Relaxed structures: CaSiO3

In CaSiO3, one Ca atom in 6 (site 2 of 2) was replaced by Sr, Ag or In. All runs used one cell of 30 atoms, in which the atoms and the lattice relaxed.

CaSiO3 (C2/c), relaxed in r2SCAN0:
{"group": "C2/c", "cell": {"a": 11.761, "b": 6.82, "c": 10.473, "beta": 111.24}, "sites": [["Ca", "4c", 0.25, 0.25, 0], ["Ca", "8f", 0.0869, 0.2405, 0.499], ["O", "4e", 0, 0.3591, 0.25], ["O", "8f", 0.0497, 0.0563, 0.8943], ["O", "8f", 0.1111, 0.3066, 0.7477], ["O", "8f", 0.1276, 0.4045, 0.0965], ["O", "8f", 0.2289, 0.3992, 0.3872], ["Si", "4e", 0, 0.1597, 0.75], ["Si", "8f", 0.1279, 0.453, 0.2447]]}

Sr substituting for Ca (site 2 of 2) in CaSiO3 (C2/c), 1 in 6, relaxed in HSE06:
30
Lattice="5.9572 -3.4992 0.0052 5.93 3.4521 -0.001 -3.8308 0.0063 9.8774" pbc="T T T"
Ca 4.901 -1.847 0.037
O 7.086 -0.691 0.936
O 2.818 -0.768 1.081
O 4.958 3.083 1.081
Si 6.533 -0.335 2.386
O 3.639 1.302 2.4
O 6.306 1.31 2.404
O 4.99 -0.972 2.451
Si 3.441 -0.344 2.475
Si 4.969 2.295 2.455
O 7.212 -0.696 3.777
O 2.844 -0.654 3.92
O 4.976 2.927 3.912
Sr 5.07 -1.825 4.923
Ca 1.058 -1.73 4.946
Ca 2.967 1.814 4.952
O 2.962 -3.086 6.031
O 0.984 0.635 6.045
O 5.19 0.669 5.956
Si 3.05 -2.366 7.446
O 4.375 -1.356 7.394
Si 4.618 0.296 7.395
O 1.746 -1.34 7.524
Si 1.564 0.312 7.49
O 3.097 0.962 7.475
O 5.292 0.611 8.794
O 3.128 -3.095 8.85
O 0.945 0.712 8.899
Ca 5.094 -1.727 9.864
Ca 3.134 1.818 9.865

Sr substituting for Ca (site 2 of 2) in CaSiO3 (C2/c), 1 in 6, relaxed in PBEsol:
30
Lattice="5.9254 -3.4778 0.0016 5.8975 3.4297 -0.0042 -3.8157 0.0073 9.8462" pbc="T T T"
Ca 4.882 -1.815 0.033
O 7.05 -0.683 0.906
O 2.789 -0.771 1.058
O 4.936 3.078 1.055
O 4.961 -0.985 2.439
Si 6.51 -0.339 2.375
O 3.596 1.311 2.383
O 6.294 1.316 2.402
Si 4.942 2.298 2.444
Si 3.407 -0.346 2.463
O 7.185 -0.705 3.777
O 2.822 -0.645 3.927
O 4.946 2.92 3.916
Sr 5.031 -1.799 4.904
Ca 1.049 -1.716 4.929
Ca 2.959 1.785 4.933
O 5.16 0.671 5.913
O 2.945 -3.084 5.989
O 0.964 0.635 6.005
Si 3.03 -2.372 7.418
O 4.367 -1.36 7.37
Si 4.599 0.302 7.369
O 1.711 -1.349 7.489
Si 1.539 0.312 7.462
O 3.074 0.979 7.45
O 3.108 -3.089 8.839
O 5.271 0.61 8.781
O 0.928 0.7 8.892
Ca 5.061 -1.711 9.825
Ca 3.098 1.792 9.833

Sr substituting for Ca (site 2 of 2) in CaSiO3 (C2/c), 1 in 6, relaxed in r2SCAN:
30
Lattice="5.9379 -3.4852 0.0026 5.9097 3.4366 -0.0029 -3.8218 0.0077 9.8705" pbc="T T T"
Ca 4.892 -1.822 0.033
O 7.062 -0.686 0.922
O 2.797 -0.76 1.076
O 4.942 3.081 1.072
O 4.972 -0.97 2.445
Si 6.517 -0.335 2.38
O 3.621 1.307 2.397
O 6.293 1.311 2.401
Si 4.955 2.297 2.45
Si 3.422 -0.34 2.471
O 7.199 -0.698 3.771
O 2.83 -0.645 3.923
O 4.964 2.922 3.912
Sr 5.045 -1.806 4.917
Ca 1.052 -1.721 4.941
Ca 2.966 1.79 4.947
O 5.166 0.672 5.944
O 2.955 -3.088 6.02
O 0.968 0.634 6.038
Si 3.039 -2.369 7.438
O 4.364 -1.354 7.393
Si 4.602 0.299 7.39
O 1.732 -1.345 7.507
Si 1.549 0.307 7.483
O 3.08 0.963 7.469
O 3.115 -3.092 8.847
O 5.276 0.617 8.79
O 0.935 0.694 8.903
Ca 5.071 -1.726 9.855
Ca 3.113 1.795 9.856

Sr substituting for Ca (site 2 of 2) in CaSiO3 (C2/c), 1 in 6, relaxed in r2SCAN+rVV10:
30
Lattice="5.9079 -3.4663 0.0013 5.8796 3.4177 -0.004 -3.8043 0.0081 9.857" pbc="T T T"
Ca 4.873 -1.801 0.03
O 7.026 -0.68 0.913
O 2.775 -0.754 1.07
O 4.92 3.071 1.064
O 4.946 -0.971 2.439
Si 6.49 -0.336 2.376
O 3.596 1.307 2.392
O 6.269 1.309 2.401
Si 4.931 2.295 2.446
Si 3.398 -0.338 2.466
O 7.17 -0.7 3.767
O 2.813 -0.638 3.922
O 4.939 2.913 3.909
Sr 5.013 -1.788 4.909
Ca 1.046 -1.713 4.934
Ca 2.958 1.769 4.94
O 5.138 0.671 5.929
O 2.941 -3.079 6.007
O 0.953 0.632 6.027
Si 3.023 -2.366 7.426
O 4.348 -1.351 7.384
Si 4.582 0.302 7.379
O 1.714 -1.345 7.49
Si 1.532 0.306 7.471
O 3.06 0.965 7.456
O 3.098 -3.082 8.838
O 5.25 0.621 8.78
O 0.928 0.684 8.898
Ca 5.041 -1.723 9.842
Ca 3.09 1.774 9.841

Sr substituting for Ca (site 2 of 2) in CaSiO3 (C2/c), 1 in 6, relaxed in r2SCAN0:
30
Lattice="5.9148 -3.4714 0.0034 5.8873 3.4239 -0.0019 -3.8056 0.0078 9.8327" pbc="T T T"
Ca 4.872 -1.816 0.032
O 7.032 -0.682 0.925
O 2.789 -0.752 1.077
O 4.923 3.066 1.072
O 4.953 -0.96 2.437
Si 6.489 -0.332 2.372
O 3.614 1.299 2.392
O 6.263 1.303 2.392
Si 4.937 2.287 2.441
Si 3.412 -0.337 2.463
O 7.167 -0.693 3.754
O 2.823 -0.642 3.905
O 4.947 2.911 3.892
Sr 5.027 -1.8 4.9
Ca 1.048 -1.715 4.923
Ca 2.955 1.785 4.928
O 5.144 0.668 5.925
O 2.946 -3.071 6.002
O 0.965 0.63 6.021
Si 3.029 -2.356 7.41
O 4.344 -1.345 7.365
Si 4.583 0.298 7.362
O 3.068 0.952 7.439
O 1.732 -1.337 7.479
Si 1.545 0.305 7.455
O 3.105 -3.076 8.809
O 5.251 0.618 8.752
O 0.936 0.69 8.866
Ca 5.051 -1.724 9.821
Ca 3.105 1.789 9.819

Ag substituting for Ca (site 2 of 2) in CaSiO3 (C2/c), 1 in 6, spin-polarized, relaxed in HSE06:
30
Lattice="5.9082 -3.3311 -0.0512 5.9856 3.465 -0.0824 -3.9475 -0.0875 9.8928" pbc="T T T"
Ca 8.95 -1.544 -0.048
O 7.178 -0.408 0.804
O 2.836 -0.606 1.074
O 10.611 -0.175 1.062
O 5.106 -0.874 2.243
Si 6.588 -0.143 2.259
O 6.291 1.502 2.34
Si 3.557 -0.353 2.473
Si 4.913 2.416 2.492
O 3.684 1.296 2.615
O 7.335 -0.451 3.613
O 3.047 -0.887 3.903
O 4.986 3.075 3.951
Ca 7.061 1.566 4.822
Ag 4.96 -1.747 4.882
Ca 2.929 1.779 4.898
O 5.136 0.343 5.792
O 0.813 0.807 5.929
O 8.746 0.349 5.994
O 3.005 0.917 7.224
O 1.548 -1.267 7.324
Si 4.502 0.194 7.266
Si 1.428 0.389 7.349
Si 2.826 -2.339 7.445
O 4.191 -1.405 7.543
O 5.165 0.736 8.6
O 0.912 0.765 8.807
O 2.728 -3.026 8.873
Ca 0.896 -1.803 9.832
Ca 3.133 1.744 9.773

Ag substituting for Ca (site 2 of 2) in CaSiO3 (C2/c), 1 in 6, spin-polarized, relaxed in PBEsol:
30
Lattice="5.8762 -3.3162 -0.0554 5.9496 3.4429 -0.0798 -3.9267 -0.0753 9.8614" pbc="T T T"
Ca 8.903 -1.543 -0.04
O 7.119 -0.429 0.771
O 2.809 -0.614 1.049
O 10.53 -0.146 1.046
Si 6.558 -0.152 2.248
O 5.075 -0.9 2.251
O 6.268 1.506 2.313
Si 3.52 -0.362 2.463
Si 4.88 2.42 2.481
O 3.64 1.297 2.593
O 7.326 -0.442 3.604
O 2.995 -0.875 3.909
O 4.958 3.045 3.968
Ca 7.017 1.549 4.804
Ag 4.914 -1.724 4.869
Ca 2.924 1.753 4.883
O 5.108 0.372 5.754
O 0.813 0.835 5.895
O 8.696 0.332 5.955
Si 4.492 0.204 7.246
O 2.99 0.941 7.218
O 1.523 -1.262 7.288
Si 1.407 0.401 7.331
Si 2.814 -2.335 7.415
O 4.193 -1.404 7.525
O 5.155 0.747 8.591
O 0.901 0.761 8.808
O 2.708 -3.017 8.855
Ca 3.118 1.724 9.731
Ca 0.913 -1.757 9.798

Ag substituting for Ca (site 2 of 2) in CaSiO3 (C2/c), 1 in 6, spin-polarized, relaxed in r2SCAN:
30
Lattice="5.8798 -3.3274 -0.0461 5.946 3.4418 -0.0759 -3.9154 -0.079 9.8815" pbc="T T T"
Ca 8.886 -1.568 -0.041
O 7.108 -0.444 0.804
O 10.589 -0.189 1.045
O 2.799 -0.622 1.076
O 5.06 -0.895 2.275
Si 6.548 -0.172 2.274
O 6.263 1.476 2.351
Si 3.513 -0.354 2.475
Si 4.892 2.406 2.48
O 3.649 1.298 2.583
O 7.305 -0.48 3.623
O 2.99 -0.848 3.919
O 4.954 3.055 3.947
Ca 7.015 1.558 4.826
Ag 4.933 -1.73 4.883
Ca 2.93 1.743 4.895
O 5.112 0.388 5.788
O 0.815 0.796 5.928
O 8.717 0.325 5.984
O 2.994 0.925 7.247
O 1.556 -1.274 7.32
Si 4.497 0.21 7.272
Si 2.842 -2.34 7.43
Si 1.421 0.38 7.354
O 4.204 -1.397 7.518
O 5.161 0.735 8.612
O 0.902 0.74 8.818
O 2.76 -3.017 8.865
Ca 0.929 -1.77 9.826
Ca 3.094 1.729 9.774

Ag substituting for Ca (site 2 of 2) in CaSiO3 (C2/c), 1 in 6, spin-polarized, relaxed in r2SCAN+rVV10:
30
Lattice="5.8428 -3.3099 -0.0458 5.9063 3.4196 -0.0752 -3.8892 -0.0767 9.8716" pbc="T T T"
Ca 8.82 -1.574 -0.042
O 7.051 -0.456 0.802
O 10.545 -0.192 1.028
O 2.767 -0.627 1.076
O 5.019 -0.905 2.285
Si 6.508 -0.185 2.28
O 6.234 1.463 2.36
Si 3.476 -0.353 2.474
Si 4.866 2.398 2.471
O 3.618 1.298 2.565
O 7.264 -0.495 3.627
O 2.957 -0.825 3.927
O 4.922 3.045 3.939
Ca 6.964 1.552 4.823
Ag 4.897 -1.711 4.879
Ca 2.925 1.713 4.89
O 5.077 0.406 5.778
O 0.798 0.795 5.924
O 8.672 0.311 5.97
O 2.972 0.929 7.249
O 1.543 -1.275 7.305
Si 4.476 0.22 7.267
Si 1.404 0.376 7.348
Si 2.835 -2.334 7.415
O 4.194 -1.389 7.503
O 5.137 0.738 8.611
O 0.891 0.722 8.819
O 2.759 -2.999 8.856
Ca 0.936 -1.743 9.816
Ca 3.053 1.716 9.77

Ag substituting for Ca (site 2 of 2) in CaSiO3 (C2/c), 1 in 6, spin-polarized, relaxed in r2SCAN0:
30
Lattice="5.8499 -3.3059 -0.0474 5.9197 3.4264 -0.0784 -3.9002 -0.0826 9.849" pbc="T T T"
Ca 8.843 -1.554 -0.048
O 7.078 -0.432 0.807
O 10.55 -0.195 1.036
O 2.784 -0.616 1.082
O 5.036 -0.883 2.262
Si 6.516 -0.169 2.267
O 6.233 1.467 2.358
Si 3.498 -0.349 2.47
Si 4.871 2.396 2.473
O 3.64 1.292 2.579
O 7.261 -0.487 3.61
O 2.996 -0.847 3.909
O -0.991 -0.36 3.995
Ca 6.981 1.551 4.806
Ag 4.912 -1.721 4.866
Ca 2.92 1.729 4.878
O 5.08 0.371 5.764
O 0.787 0.801 5.92
O 8.683 0.329 5.961
Si 4.469 0.21 7.241
O 2.973 0.915 7.211
O 1.547 -1.265 7.283
Si 1.41 0.378 7.323
Si 2.823 -2.325 7.401
O 4.174 -1.386 7.49
O 5.13 0.733 8.572
O 2.738 -2.996 8.828
O 0.901 0.728 8.783
Ca 3.066 1.725 9.746
Ca 0.915 -1.76 9.791

In substituting for Ca (site 2 of 2) in CaSiO3 (C2/c), 1 in 6, spin-polarized, relaxed in HSE06:
30
Lattice="5.9684 -3.4672 0.0043 5.94 3.4185 -0.0157 -3.8506 -0.0131 9.8793" pbc="T T T"
O 7.066 -0.724 0.949
O 2.736 -0.575 1.066
O 5.088 3.042 1.066
O 4.902 -0.972 2.364
Si 6.464 -0.408 2.386
Si 3.391 -0.27 2.481
O 6.34 1.244 2.494
O 3.697 1.375 2.491
Si 5.062 2.306 2.465
O 7.1 -0.888 3.78
O 2.708 -0.549 3.884
O -0.825 -0.408 3.917
In 5.329 -1.951 4.888
Ca 7.057 1.618 4.944
Ca 3.026 1.717 4.948
O 8.872 0.292 5.985
O 5.185 0.786 5.995
O 0.938 0.653 6.051
Si 3.064 -2.368 7.389
O 1.743 -1.351 7.448
O 4.385 -1.356 7.39
Si 4.606 0.297 7.392
Si 1.54 0.29 7.489
O 3.063 0.935 7.457
O 3.109 -3.084 8.804
O 5.239 0.61 8.82
O 0.918 0.645 8.904
Ca 1.082 -1.855 9.876
Ca -0.94 1.656 9.851
Ca 3.133 1.789 9.855

In substituting for Ca (site 2 of 2) in CaSiO3 (C2/c), 1 in 6, spin-polarized, relaxed in PBEsol:
30
Lattice="5.907 -3.4367 -0.0047 5.8917 3.4103 -0.0152 -3.8222 -0.0066 9.8577" pbc="T T T"
Ca 4.89 -1.792 -0.005
Ca 2.912 1.664 -0.004
O 7.033 -0.7 0.928
O 4.969 3.037 1.021
O 2.709 -0.597 1.059
O 4.889 -0.983 2.36
Si 6.446 -0.375 2.383
O 6.296 1.288 2.444
Si 4.986 2.323 2.442
Si 3.365 -0.291 2.482
O 3.627 1.366 2.491
O 7.096 -0.778 3.799
O 2.716 -0.586 3.913
O 5.043 3.008 3.896
In 5.129 -1.91 4.903
Ca 6.983 1.601 4.906
Ca 2.983 1.708 4.931
O 5.135 0.775 5.943
O 3.02 -3.079 5.955
O 0.874 0.664 6.014
Si 3.056 -2.348 7.382
O 1.706 -1.359 7.384
O 4.378 -1.325 7.438
Si 4.565 0.34 7.373
O 3.01 0.97 7.404
Si 1.49 0.293 7.451
O 3.058 -3.07 8.803
O 5.179 0.708 8.802
O 0.903 0.615 8.903
Ca 3.103 1.766 9.831

In substituting for Ca (site 2 of 2) in CaSiO3 (C2/c), 1 in 6, spin-polarized, relaxed in r2SCAN:
30
Lattice="5.9329 -3.4469 -0.0006 5.9108 3.409 -0.0155 -3.8336 -0.0091 9.8777" pbc="T T T"
O 7.037 -0.708 0.941
O 2.725 -0.59 1.062
O 5.032 3.042 1.053
O 4.888 -0.971 2.373
Si 6.447 -0.392 2.388
Si 3.371 -0.276 2.48
O 6.309 1.261 2.477
O 3.664 1.37 2.485
Si 5.022 2.314 2.457
O 7.093 -0.843 3.785
O 2.691 -0.555 3.887
O -0.837 -0.4 3.914
In 5.236 -1.931 4.898
Ca 7.019 1.601 4.93
Ca 3.009 1.705 4.943
O 8.875 0.301 5.975
O 0.9 0.659 6.046
O 5.161 0.793 5.987
Si 3.056 -2.358 7.391
O 1.727 -1.351 7.425
O 4.375 -1.34 7.407
Si 4.582 0.316 7.39
O 3.035 0.944 7.438
Si 1.515 0.291 7.478
O 3.084 -3.073 8.808
O 5.204 0.644 8.819
O 0.911 0.631 8.909
Ca 1.07 -1.814 9.874
Ca -0.921 1.668 9.859
Ca 3.111 1.769 9.853

In substituting for Ca (site 2 of 2) in CaSiO3 (C2/c), 1 in 6, spin-polarized, relaxed in r2SCAN+rVV10:
30
Lattice="5.8904 -3.4227 -0.0047 5.8733 3.3933 -0.0157 -3.8112 -0.0062 9.8693" pbc="T T T"
Ca 4.873 -1.774 -0.005
O 6.997 -0.694 0.936
O 4.974 3.031 1.038
O 2.707 -0.598 1.059
O 4.865 -0.972 2.376
Si 6.418 -0.381 2.389
Si 4.978 2.314 2.449
Si 3.347 -0.283 2.478
O 6.271 1.272 2.464
O 3.626 1.363 2.482
O 7.067 -0.807 3.789
O 2.676 -0.562 3.891
O 5.028 3.004 3.891
In 5.146 -1.909 4.903
Ca 6.971 1.586 4.916
Ca 2.988 1.69 4.936
O 2.99 -3.08 5.974
O 0.865 0.66 6.037
O 5.126 0.798 5.974
Si 3.044 -2.344 7.387
O 1.707 -1.35 7.401
O 4.358 -1.323 7.417
Si 4.552 0.333 7.382
O 3.003 0.953 7.416
Si 1.488 0.291 7.462
O 3.058 -3.058 8.802
O 5.164 0.672 8.812
O 0.903 0.618 8.906
Ca 3.084 1.749 9.844
Ca -0.905 1.67 9.858

In substituting for Ca (site 2 of 2) in CaSiO3 (C2/c), 1 in 6, spin-polarized, relaxed in r2SCAN0:
30
Lattice="5.9152 -3.436 0.0001 5.8896 3.3922 -0.0158 -3.8207 -0.0086 9.8409" pbc="T T T"
O 7.004 -0.713 0.943
O 2.714 -0.575 1.059
O 5.032 3.021 1.055
O 4.861 -0.963 2.365
Si 6.414 -0.402 2.379
Si 3.355 -0.267 2.47
O 6.285 1.24 2.48
O 3.663 1.366 2.481
Si 5.016 2.298 2.451
O 7.047 -0.874 3.766
O 2.667 -0.538 3.862
O -0.818 -0.39 3.892
In 5.261 -1.935 4.867
Ca 6.999 1.594 4.918
Ca 3.004 1.695 4.927
O 8.824 0.292 5.957
O 0.9 0.656 6.033
O 5.142 0.8 5.976
Si 3.044 -2.349 7.359
O 1.727 -1.342 7.401
O 4.352 -1.335 7.367
Si 4.565 0.309 7.362
O 3.026 0.932 7.414
Si 1.514 0.288 7.453
O 3.078 -3.058 8.768
O 5.184 0.625 8.786
O 0.911 0.628 8.873
Ca 1.069 -1.812 9.835
Ca 4.992 -1.777 9.817
Ca 3.1 1.763 9.814
